Relaxed structures: LuO2

In LuO2, every O atom was replaced by S or Se. Each began in the structure of LuO2, and the atoms and the lattice relaxed within its symmetry.

LuO2 (C2/m), relaxed in optB88-vdW (CP2K):
{"group": "C2/m", "cell": {"a": 6.806, "b": 3.593, "c": 6.048, "beta": 95.72}, "sites": [["Lu", "4i", 0.1795, 0, 0.2281], ["O", "4i", 0.0981, 0.5, 0.4516], ["O", "4i", 0.1449, 0, 0.853]]}

LuS2 (C2/m), relaxed in r2SCAN (our DFT code):
{"group": "C2/m", "cell": {"a": 8.732, "b": 4.144, "c": 7.196, "beta": 95.38}, "sites": [["Lu", "4i", 0.1787, 0, 0.221], ["S", "4i", 0.1092, 0.5, 0.456], ["S", "4i", 0.1344, 0, 0.8478]]}

LuSe2 (C2/m), relaxed in r2SCAN (our DFT code):
{"group": "C2/m", "cell": {"a": 9.311, "b": 4.319, "c": 7.549, "beta": 95.25}, "sites": [["Lu", "4i", 0.1801, 0, 0.2185], ["Se", "4i", 0.1168, 0.5, 0.4529], ["Se", "4i", 0.1315, 0, 0.8475]]}

LuSe2 (C2/m), relaxed in PBEsol (our DFT code):
{"group": "C2/m", "cell": {"a": 9.234, "b": 4.275, "c": 7.431, "beta": 95.3}, "sites": [["Lu", "4i", 0.1801, 0, 0.2172], ["Se", "4i", 0.1186, 0.5, 0.4529], ["Se", "4i", 0.1298, 0, 0.8433]]}

LuSe2 (C2/m), relaxed in optB88-vdW (CP2K):
{"group": "C2/m", "cell": {"a": 9.39, "b": 4.323, "c": 7.58, "beta": 95.14}, "sites": [["Lu", "4i", 0.1796, 0, 0.2178], ["Se", "4i", 0.1187, 0.5, 0.4523], ["Se", "4i", 0.1305, 0, 0.8472]]}
